Relaxed structures: RuCu3Ga5

Hydrostatic pressure was applied to RuCu3Ga5. The atoms and the lattice relaxed at each pressure.

RuCu3Ga5 (I-4m2), relaxed in LDA (GPAW):
{"group": "I-4m2", "cell": {"a": 3.879, "c": 17.898}, "sites": [["Cu", "2b", 0, 0, 0.5], ["Cu", "4e", 0, 0, 0.1657], ["Ga", "2c", 0, 0.5, 0.25], ["Ga", "4f", 0, 0.5, 0.0784], ["Ga", "4f", 0, 0.5, 0.5907], ["Ru", "2d", 0, 0.5, 0.75]]}

RuCu3Ga5 (I-4m2), relaxed in rMS-RPBEl (VASP):
{"group": "I-4m2", "cell": {"a": 3.933, "c": 18.181}, "sites": [["Cu", "2b", 0, 0, 0.5], ["Cu", "4e", 0, 0, 0.1655], ["Ga", "2c", 0, 0.5, 0.25], ["Ga", "4f", 0, 0.5, 0.0784], ["Ga", "4f", 0, 0.5, 0.5903], ["Ru", "2d", 0, 0.5, 0.75]]}

RuCu3Ga5 (I-4m2), at 5 GPa, relaxed in r2SCAN (VASP):
{"group": "I-4m2", "cell": {"a": 3.868, "c": 17.916}, "sites": [["Cu", "2b", 0, 0, 0.5], ["Cu", "4e", 0, 0, 0.1648], ["Ga", "2c", 0, 0.5, 0.25], ["Ga", "4f", 0, 0.5, 0.0783], ["Ga", "4f", 0, 0.5, 0.5895], ["Ru", "2d", 0, 0.5, 0.75]]}

RuCu3Ga5 (I-4m2), at 5 GPa, relaxed in PBEsol (VASP):
{"group": "I-4m2", "cell": {"a": 3.855, "c": 17.866}, "sites": [["Cu", "2b", 0, 0, 0.5], ["Cu", "4e", 0, 0, 0.165], ["Ga", "2c", 0, 0.5, 0.25], ["Ga", "4f", 0, 0.5, 0.0787], ["Ga", "4f", 0, 0.5, 0.5897], ["Ru", "2d", 0, 0.5, 0.75]]}

RuCu3Ga5 (I-4m2), at 10 GPa, relaxed in r2SCAN (VASP):
{"group": "I-4m2", "cell": {"a": 3.827, "c": 17.698}, "sites": [["Cu", "2b", 0, 0, 0.5], ["Cu", "4e", 0, 0, 0.1643], ["Ga", "2c", 0, 0.5, 0.25], ["Ga", "4f", 0, 0.5, 0.0786], ["Ga", "4f", 0, 0.5, 0.5886], ["Ru", "2d", 0, 0.5, 0.75]]}

RuCu3Ga5 (I-4m2), at 10 GPa, relaxed in PBEsol (VASP):
{"group": "I-4m2", "cell": {"a": 3.814, "c": 17.652}, "sites": [["Cu", "2b", 0, 0, 0.5], ["Cu", "4e", 0, 0, 0.1645], ["Ga", "2c", 0, 0.5, 0.25], ["Ga", "4f", 0, 0.5, 0.0788], ["Ga", "4f", 0, 0.5, 0.5889], ["Ru", "2d", 0, 0.5, 0.75]]}

RuCu3Ga5 (I-4m2), at 20 GPa, relaxed in r2SCAN (VASP):
{"group": "I-4m2", "cell": {"a": 3.763, "c": 17.328}, "sites": [["Cu", "2b", 0, 0, 0.5], ["Cu", "4e", 0, 0, 0.1638], ["Ga", "2c", 0, 0.5, 0.25], ["Ga", "4f", 0, 0.5, 0.0788], ["Ga", "4f", 0, 0.5, 0.5875], ["Ru", "2d", 0, 0.5, 0.75]]}

RuCu3Ga5 (I-4m2), at 20 GPa, relaxed in PBEsol (VASP):
{"group": "I-4m2", "cell": {"a": 3.75, "c": 17.288}, "sites": [["Cu", "2b", 0, 0, 0.5], ["Cu", "4e", 0, 0, 0.1639], ["Ga", "2c", 0, 0.5, 0.25], ["Ga", "4f", 0, 0.5, 0.079], ["Ga", "4f", 0, 0.5, 0.5877], ["Ru", "2d", 0, 0.5, 0.75]]}

RuCu3Ga5 (I-4m2), at 20 GPa, relaxed in LDA (GPAW):
{"group": "I-4m2", "cell": {"a": 3.737, "c": 17.142}, "sites": [["Cu", "2b", 0, 0, 0.5], ["Cu", "4e", 0, 0, 0.1643], ["Ga", "2c", 0, 0.5, 0.25], ["Ga", "4f", 0, 0.5, 0.079], ["Ga", "4f", 0, 0.5, 0.5878], ["Ru", "2d", 0, 0.5, 0.75]]}

RuCu3Ga5 (I-4m2), at 20 GPa, relaxed in rMS-RPBEl (VASP):
{"group": "I-4m2", "cell": {"a": 3.77, "c": 17.288}, "sites": [["Cu", "2b", 0, 0, 0.5], ["Cu", "4e", 0, 0, 0.1638], ["Ga", "2c", 0, 0.5, 0.25], ["Ga", "4f", 0, 0.5, 0.0786], ["Ga", "4f", 0, 0.5, 0.5878], ["Ru", "2d", 0, 0.5, 0.75]]}
